Crystal record: Pt4AgCu5 (P4/mmm)

The starting structure is a calculated one from the Alexandria database (agm003638917).

Method
The geometry is from r2SCAN (our DFT code, 500 eV cutoff) under symmetry constraints. Single-point runs followed with the hybrid HSE06 (our DFT code). Values from PBEsol (our DFT code) and the machine-learned potential PET-MAD-S 1.6 follow a separate relaxation.

Computing times, on virtual CPUs of a shared AMD EPYC server
Method | k-points | One run
r2SCAN (our DFT code) | 11×11×2 | 81 s on 1 CPU
r2SCAN (VASP) | 11×11×2 | not given
PBEsol (our DFT code) | 11×11×2 | 48 s on 1 CPU
HSE06 (our DFT code) | 10×10×2 | 57 s on 6 CPUs
HISS (our DFT code) | 10×10×2 | 56 s on 6 CPUs
PET-MAD-S 1.6 | n/a | under 1 s on 1 CPU
One run is the wall time to compute the 10-atom cell from scratch, at fixed geometry with those k-points, plus any analysis of its bands, orbitals and charges, which differs between methods.

HSE06 tends to make a metal's bands too wide and its moments too large, so a GGA is often nearer to measurement. The density of states is a broadened average over interpolated bands, and can be 20% or more from the value at the Fermi level itself.

Properties
Property | r2SCAN | HSE06 | PBEsol | PET-MAD-S 1.6
Formation energy (eV/atom) | −0.120 | n/a | −0.091 | −0.122
Volume per atom (Å³) | 13.63 | n/a | 13.40 | 13.69
Bulk modulus (GPa) | n/a | n/a | 203 | 167
Density of states at E_F (states/eV per atom) | 0.61 | 0.35 | 0.70 | n/a
Shear modulus (GPa) | n/a | n/a | 64 | 61
Debye temperature from elasticity (K) | n/a | n/a | 292 | 285
Highest phonon at Γ (cm⁻¹) | n/a | n/a | 237 | 225

It has no band gap in r2SCAN, and the states at the Fermi level are mainly Pt d and Cu d. It has none in HSE06 or HISS either.

Stability
At 0 K, PBEsol finds no imaginary vibration at the zone centre.

Structure
{"space_group": "P4/mmm (No. 123)", "abc_angstrom": [2.761, 2.761, 17.878], "angles": [90, 90, 90], "sites": [["Cu", "1c", 0.5, 0.5, 0], ["Cu", "2h", 0.5, 0.5, 0.1981], ["Cu", "2h", 0.5, 0.5, 0.3951], ["Ag", "1b", 0, 0, 0.5], ["Pt", "2g", 0, 0, 0.0991], ["Pt", "2g", 0, 0, 0.2975]]}